Relaxed structures: BaPI

Biaxial strain was applied to BaPI in the (100) plane. Positive strain is tensile. Indices refer to the conventional cell of the ordered crystal (Cc). The atoms and the rest of the lattice relaxed, so that the only stress is the imposed one.

BaPI (Cc), relaxed in PBEsol (VASP):
{"group": "Cc", "cell": {"a": 9.984, "b": 4.933, "c": 9.412, "beta": 115.57}, "sites": [["Ba", "4a", 0.4947, 0.3878, 0.748], ["I", "4a", 0.1547, 0.3845, 0.0288], ["P", "4a", 0.3506, 0.1074, 0.9732]]}

BaPI (Cc), -2.4% biaxial strain in the (100) plane, relaxed in PBEsol (VASP) (doubtful):
{"group": "Cc", "cell": {"a": 10.014, "b": 4.815, "c": 9.189, "beta": 112.26}, "sites": [["Ba", "4a", 0.4914, 0.4069, 0.747], ["I", "4a", 0.156, 0.3991, 0.0281], ["P", "4a", 0.3526, 0.1007, 0.9749]]}

BaPI (Cc), -1.2% biaxial strain in the (100) plane, relaxed in PBEsol (VASP) (doubtful):
{"group": "Cc", "cell": {"a": 9.997, "b": 4.874, "c": 9.3, "beta": 113.93}, "sites": [["Ba", "4a", 0.4933, 0.3975, 0.7475], ["I", "4a", 0.1553, 0.3924, 0.0286], ["P", "4a", 0.3513, 0.1044, 0.9739]]}

BaPI (Cc), +1.2% biaxial strain in the (100) plane, relaxed in PBEsol (VASP):
{"group": "Cc", "cell": {"a": 9.967, "b": 4.992, "c": 9.526, "beta": 117.11}, "sites": [["Ba", "4a", 0.4958, 0.3785, 0.7484], ["I", "4a", 0.1538, 0.3764, 0.0288], ["P", "4a", 0.3504, 0.1102, 0.9727]]}

BaPI (Cc), +2.4% biaxial strain in the (100) plane, relaxed in PBEsol (VASP):
{"group": "Cc", "cell": {"a": 9.947, "b": 5.051, "c": 9.64, "beta": 118.53}, "sites": [["Ba", "4a", 0.4966, 0.3699, 0.7488], ["I", "4a", 0.1526, 0.3684, 0.0285], ["P", "4a", 0.3507, 0.1127, 0.9727]]}

BaPI (Cc), +2.4% biaxial strain in the (100) plane, other dimensions held, relaxed in PBEsol (VASP):
{"group": "Cc", "cell": {"a": 10.029, "b": 5.051, "c": 9.638, "beta": 116.1}, "sites": [["Ba", "4a", 0.4945, 0.3787, 0.7485], ["I", "4a", 0.1545, 0.3769, 0.0272], ["P", "4a", 0.351, 0.1078, 0.9743]]}
